TaPd2Au (I4/mmm)

This crystal was modelled from TaPd2Cu (I4/mmm) by replacing Cu by Au.

How was it computed?
We optimised the atoms and lattice with plane-wave PBEsol in our DFT code, keeping the symmetry. For comparison we relaxed it with the hybrid HSE06 (our DFT code), the machine-learned potential PET-OMat-S and r2SCAN (our DFT code).

Computing times, on virtual CPUs of a shared AMD EPYC server
Method | k-points | One run
PBEsol (our DFT code) | 12×12×12 | 30 s on 1 CPU
r2SCAN (our DFT code) | 12×12×12 | 28 s on 1 CPU
SCAN+rVV10 (VASP) | 12×12×12 | not given
HSE06 (our DFT code) | 10×10×10 | 32 s on 8 CPUs
HISS (our DFT code) | 10×10×10 | 33 s on 8 CPUs
PET-OMat-S | n/a | under 1 s on 1 CPU
PBEsol+DMFT (w2dynamics) | 16×16×16 | not given
One run is the wall time to compute the 4-atom cell from scratch, at fixed geometry with those k-points, plus any analysis of its bands, orbitals and charges, which differs between methods. DMFT's k-points and times are for primitive cells, which can have fewer atoms, and one run covers its bands and all the iterations of its loop.

The Fermi velocity is from interpolated bands, which at times puts it 10 to 20% too low. HSE06 tends to make a metal's bands too wide and its moments too large, so a GGA is often nearer to measurement. The density of states is a broadened average over interpolated bands, and can be 20% or more from the value at the Fermi level itself.

What does the calculation predict?
Property | PBEsol | HSE06 | PET-OMat-S | r2SCAN
Formation energy (eV/atom) | −0.384 | −0.423 | −0.359 | −0.343
Volume per atom (Å³) | 15.51 | 15.72 | 16.15 | 15.79
Bulk modulus (GPa) | 232 | 222 | 198 | 222
Density of states at E_F (states/eV per atom) | 0.60 | 0.51 | n/a | 0.60
Shear modulus (GPa) | 86 | 77 | 68 | 77
Debye temperature from elasticity (K) | 312 | 297 | 279 | 297
Highest phonon at Γ (cm⁻¹) | 198 | 198 | 185 | 195
Mean Fermi velocity (10⁵ m/s) | 3.5 | 4.0 | n/a | 3.6

It has no band gap in PBEsol, and the states at the Fermi level are mainly Ta d and Pd d. It has none in HSE06 or HISS either. Dynamical mean-field theory (PBEsol+DMFT in w2dynamics; U = 5.1 eV and J = 0.7 eV on Pd d) describes the paramagnet at 600 K. Such results depend on U and J. The paramagnet is a Fermi liquid. It has a mass enhancement of 1.0 and no large unscreened d moment.

What is known of its stability?
At 0 K, PBEsol finds no imaginary vibration at the zone centre.

Where are the atoms?
data_TaPd2Au
_symmetry_space_group_name_H-M 'I4/mmm'
_symmetry_Int_Tables_number 139
_cell_length_a 3.945
_cell_length_b 3.945
_cell_length_c 7.974
_cell_angle_alpha 90
_cell_angle_beta 90
_cell_angle_gamma 90
loop_
_atom_site_label
_atom_site_fract_x
_atom_site_fract_y
_atom_site_fract_z
Au1 0 0 0.5
Pd1 0 0.5 0.25
Ta1 0 0 0